Relaxed structures: LiTaIrAl

One point defect at a time was put into LiTaIrAl: Ta-on-Li antisite; Ta vacancy; Ir vacancy. The perfect cell has 32 atoms. Its lattice was held, and the atoms relaxed.

LiTaIrAl (F-43m), relaxed in r2SCAN+rVV10:
{"group": "F-43m", "cell": {"a": 6.115}, "sites": [["Al", "4c", 0.25, 0.25, 0.25], ["Ir", "4b", 0, 0, 0.5], ["Li", "4a", 0, 0, 0], ["Ta", "4d", 0.25, 0.25, 0.75]]}

A neutral Ta-on-Li antisite in LiTaIrAl (F-43m), 32-atom cell, spin-polarized, relaxed in r2SCAN:
{"group": "F-43m", "cell": {"a": 12.256}, "sites": [["Al", "16e", 0.1247, 0.1247, 0.3753], ["Al", "16e", 0.1275, 0.1275, 0.8725], ["Ir", "4c", 0.25, 0.25, 0.25], ["Ir", "4d", 0.25, 0.25, 0.75], ["Ir", "24f", 0, 0, 0.2519], ["Li", "4b", 0, 0, 0.5], ["Li", "24g", 0.0001, 0.25, 0.75], ["Ta", "4a", 0, 0, 0], ["Ta", "16e", 0.1243, 0.1243, 0.6243], ["Ta", "16e", 0.1268, 0.1268, 0.1268]]}

A neutral Ta-on-Li antisite in LiTaIrAl (F-43m), 32-atom cell, spin-polarized, relaxed in PBEsol:
{"group": "F-43m", "cell": {"a": 12.213}, "sites": [["Al", "16e", 0.1247, 0.1247, 0.3753], ["Al", "16e", 0.1276, 0.1276, 0.8724], ["Ir", "4c", 0.25, 0.25, 0.25], ["Ir", "4d", 0.25, 0.25, 0.75], ["Ir", "24f", 0, 0, 0.2517], ["Li", "4b", 0, 0, 0.5], ["Li", "24g", 0.0001, 0.25, 0.75], ["Ta", "4a", 0, 0, 0], ["Ta", "16e", 0.1243, 0.1243, 0.6243], ["Ta", "16e", 0.1266, 0.1266, 0.1266]]}

A neutral Ta-on-Li antisite in LiTaIrAl (F-43m), 32-atom cell, spin-polarized, relaxed in r2SCAN+rVV10:
{"group": "F-43m", "cell": {"a": 12.229}, "sites": [["Al", "16e", 0.1246, 0.1246, 0.3754], ["Al", "16e", 0.1275, 0.1275, 0.8725], ["Ir", "4c", 0.25, 0.25, 0.25], ["Ir", "4d", 0.25, 0.25, 0.75], ["Ir", "24f", 0, 0, 0.2518], ["Li", "4b", 0, 0, 0.5], ["Li", "24g", 0.0001, 0.25, 0.75], ["Ta", "4a", 0, 0, 0], ["Ta", "16e", 0.1243, 0.1243, 0.6243], ["Ta", "16e", 0.1269, 0.1269, 0.1269]]}

A neutral Ta vacancy in LiTaIrAl (F-43m), 32-atom cell, relaxed in r2SCAN:
{"group": "F-43m", "cell": {"a": 12.256}, "sites": [["Al", "4a", 0, 0, 0], ["Al", "4b", 0, 0, 0.5], ["Al", "24g", 0.006, 0.25, 0.25], ["Ir", "16e", 0.12, 0.12, 0.88], ["Ir", "16e", 0.1249, 0.1249, 0.3751], ["Li", "16e", 0.1241, 0.1241, 0.1241], ["Li", "16e", 0.1611, 0.1611, 0.6611], ["Ta", "4c", 0.25, 0.25, 0.25], ["Ta", "24f", 0, 0, 0.2556]]}

A neutral Ta vacancy in LiTaIrAl (F-43m), 32-atom cell, relaxed in PBEsol:
{"group": "F-43m", "cell": {"a": 12.213}, "sites": [["Al", "4a", 0, 0, 0], ["Al", "4b", 0, 0, 0.5], ["Al", "24g", 0.0052, 0.25, 0.25], ["Ir", "16e", 0.12, 0.12, 0.88], ["Ir", "16e", 0.1251, 0.1251, 0.3749], ["Li", "16e", 0.124, 0.124, 0.124], ["Li", "16e", 0.1597, 0.1597, 0.6597], ["Ta", "4c", 0.25, 0.25, 0.25], ["Ta", "24f", 0, 0, 0.2549]]}

A neutral Ta vacancy in LiTaIrAl (F-43m), 32-atom cell, relaxed in r2SCAN+rVV10:
{"group": "F-43m", "cell": {"a": 12.229}, "sites": [["Al", "4a", 0, 0, 0], ["Al", "4b", 0, 0, 0.5], ["Al", "24g", 0.0058, 0.25, 0.25], ["Ir", "16e", 0.1201, 0.1201, 0.8799], ["Ir", "16e", 0.1249, 0.1249, 0.3751], ["Li", "16e", 0.1241, 0.1241, 0.1241], ["Li", "16e", 0.1606, 0.1606, 0.6606], ["Ta", "4c", 0.25, 0.25, 0.25], ["Ta", "24f", 0, 0, 0.2555]]}

A neutral Ir vacancy in LiTaIrAl (F-43m), 32-atom cell, spin-polarized, relaxed in r2SCAN:
{"group": "F-43m", "cell": {"a": 12.256}, "sites": [["Al", "16e", 0.1237, 0.1237, 0.3763], ["Al", "16e", 0.128, 0.128, 0.872], ["Ir", "4c", 0.25, 0.25, 0.25], ["Ir", "24f", 0, 0, 0.2503], ["Li", "4a", 0, 0, 0], ["Li", "4b", 0, 0, 0.5], ["Li", "24g", 0.0062, 0.25, 0.25], ["Ta", "16e", 0.1244, 0.1244, 0.1244], ["Ta", "16e", 0.1316, 0.1316, 0.6316]]}

A neutral Ir vacancy in LiTaIrAl (F-43m), 32-atom cell, spin-polarized, relaxed in PBEsol:
{"group": "F-43m", "cell": {"a": 12.213}, "sites": [["Al", "16e", 0.1237, 0.1237, 0.3763], ["Al", "16e", 0.1287, 0.1287, 0.8713], ["Ir", "4c", 0.25, 0.25, 0.25], ["Ir", "24f", 0, 0, 0.2504], ["Li", "4a", 0, 0, 0], ["Li", "4b", 0, 0, 0.5], ["Li", "24g", 0.0063, 0.25, 0.25], ["Ta", "16e", 0.1242, 0.1242, 0.1242], ["Ta", "16e", 0.131, 0.131, 0.631]]}

A neutral Ir vacancy in LiTaIrAl (F-43m), 32-atom cell, spin-polarized, relaxed in r2SCAN+rVV10:
{"group": "F-43m", "cell": {"a": 12.229}, "sites": [["Al", "16e", 0.1236, 0.1236, 0.3764], ["Al", "16e", 0.1281, 0.1281, 0.8719], ["Ir", "4c", 0.25, 0.25, 0.25], ["Ir", "24f", 0, 0, 0.2503], ["Li", "4a", 0, 0, 0], ["Li", "4b", 0, 0, 0.5], ["Li", "24g", 0.0063, 0.25, 0.25], ["Ta", "16e", 0.1243, 0.1243, 0.1243], ["Ta", "16e", 0.1317, 0.1317, 0.6317]]}
